Hexagonal WCrAlC from first principles

This crystal was built from NbCrAlC (P63mc; itself made from Nb2AlC by substitution) by replacing Nb by W.

Method
PBEsol: plane-wave DFT, gave the structure
MACE-MPA-0: machine-learned potential, relaxed for itself
r2SCAN: meta-GGA DFT, relaxed for itself

Computing times, on virtual CPUs of a shared Intel Xeon (Granite Rapids) server
Method | k-points | One run
PBEsol | 15×15×3 | 57 s on 1 CPU
r2SCAN | 15×15×3 | 43 s on 1 CPU
MACE-MPA-0 | n/a | under 1 s on 1 CPU
One run is the wall time to compute the 8-atom cell from scratch, at fixed geometry with those k-points, plus any analysis of its bands, orbitals and charges, which differs between methods.

The density of states is a broadened average over interpolated bands, and can be 20% or more from the value at the Fermi level itself. The properties listed below are for a state with no moment on Cr. The formation energy's elemental references include diamond-cubic C.

Structure
The crystal is hexagonal (P63mc). Its primitive cell in extended XYZ format, in Å:
8
Lattice="2.9122 0 0 -1.4561 2.522 0 0 0 13.08" pbc="T T T"
C 0 0 12.956
C 0 0 6.416
Al 0 1.681 9.909
Al 1.456 0.841 3.369
Cr 1.456 0.841 11.96
Cr 0 1.681 5.42
W 0 1.681 1.146
W 1.456 0.841 7.686

Stability
At 0 K, MACE-MPA-0 finds no imaginary vibration in a supercell of 32 atoms.

Properties
Formation energy (eV/atom): PBEsol gives −0.142, MACE-MPA-0 gives −0.173, r2SCAN gives −0.055
Volume per atom (Å³): PBEsol gives 12.01, MACE-MPA-0 gives 12.41, r2SCAN gives 12.12
Bulk modulus (GPa): MACE-MPA-0 gives 210
Density of states at E_F (states/eV per atom): PBEsol gives 0.73, r2SCAN gives 0.65

It has no band gap in PBEsol, and the states at the Fermi level are mainly Cr d and W d.